Relaxed structures: PdNi2B

Biaxial strain was applied to PdNi2B in the (001) plane. Positive strain is tensile. Indices refer to the conventional cell of the ordered crystal (Cmcm). The atoms and the rest of the lattice relaxed, so that the only stress is the imposed one.

PdNi2B (Cmcm), -1% biaxial strain in the (001) plane, relaxed in r2SCAN (VASP):
{"group": "Cmcm", "cell": {"a": 2.936, "b": 8.236, "c": 6.774}, "sites": [["B", "4c", 0, 0.2775, 0.25], ["Ni", "8f", 0, 0.1455, 0.566], ["Pd", "4c", 0, 0.4287, 0.75]]}

PdNi2B (Cmcm), -1% biaxial strain in the (001) plane, relaxed in PBEsol (VASP):
{"group": "Cmcm", "cell": {"a": 2.925, "b": 8.167, "c": 6.759}, "sites": [["B", "4c", 0, 0.2761, 0.75], ["Ni", "8f", 0, 0.1448, 0.0655], ["Pd", "4c", 0, 0.4288, 0.25]]}

PdNi2B (Cmcm), -0.5% biaxial strain in the (001) plane, relaxed in r2SCAN (VASP):
{"group": "Cmcm", "cell": {"a": 2.951, "b": 8.278, "c": 6.724}, "sites": [["B", "4c", 0, 0.2761, 0.75], ["Ni", "8f", 0, 0.1461, 0.0659], ["Pd", "4c", 0, 0.4299, 0.25]]}

PdNi2B (Cmcm), -0.5% biaxial strain in the (001) plane, relaxed in PBEsol (VASP):
{"group": "Cmcm", "cell": {"a": 2.94, "b": 8.208, "c": 6.708}, "sites": [["B", "4c", 0, 0.2747, 0.75], ["Ni", "8f", 0, 0.1454, 0.0654], ["Pd", "4c", 0, 0.4298, 0.25]]}

PdNi2B (Cmcm), +0.5% biaxial strain in the (001) plane, relaxed in r2SCAN (VASP):
{"group": "Cmcm", "cell": {"a": 2.98, "b": 8.361, "c": 6.624}, "sites": [["B", "4c", 0, 0.2736, 0.25], ["Ni", "8f", 0, 0.1475, 0.5655], ["Pd", "4c", 0, 0.4323, 0.75]]}

PdNi2B (Cmcm), +0.5% biaxial strain in the (001) plane, relaxed in PBEsol (VASP):
{"group": "Cmcm", "cell": {"a": 2.969, "b": 8.291, "c": 6.61}, "sites": [["B", "4c", 0, 0.2721, 0.25], ["Ni", "8f", 0, 0.1466, 0.565], ["Pd", "4c", 0, 0.432, 0.75]]}

PdNi2B (Cmcm), +1% biaxial strain in the (001) plane, relaxed in r2SCAN (VASP):
{"group": "Cmcm", "cell": {"a": 2.995, "b": 8.403, "c": 6.575}, "sites": [["B", "4c", 0, 0.2725, 0.25], ["Ni", "8f", 0, 0.1482, 0.5651], ["Pd", "4c", 0, 0.4336, 0.75]]}

PdNi2B (Cmcm), +1% biaxial strain in the (001) plane, relaxed in PBEsol (VASP):
{"group": "Cmcm", "cell": {"a": 2.984, "b": 8.332, "c": 6.562}, "sites": [["B", "4c", 0, 0.271, 0.75], ["Ni", "8f", 0, 0.1472, 0.0647], ["Pd", "4c", 0, 0.4332, 0.25]]}

PdNi2B (Cmcm), +1% biaxial strain in the (001) plane, other dimensions held, relaxed in r2SCAN (VASP):
{"group": "Cmcm", "cell": {"a": 2.995, "b": 8.403, "c": 6.674}, "sites": [["B", "4c", 0, 0.2741, 0.25], ["Ni", "8f", 0, 0.1478, 0.5662], ["Pd", "4c", 0, 0.4316, 0.75]]}

PdNi2B (Cmcm), +1% biaxial strain in the (001) plane, other dimensions held, relaxed in PBEsol (VASP):
{"group": "Cmcm", "cell": {"a": 2.984, "b": 8.332, "c": 6.658}, "sites": [["B", "4c", 0, 0.2725, 0.75], ["Ni", "8f", 0, 0.1468, 0.0656], ["Pd", "4c", 0, 0.4314, 0.25]]}
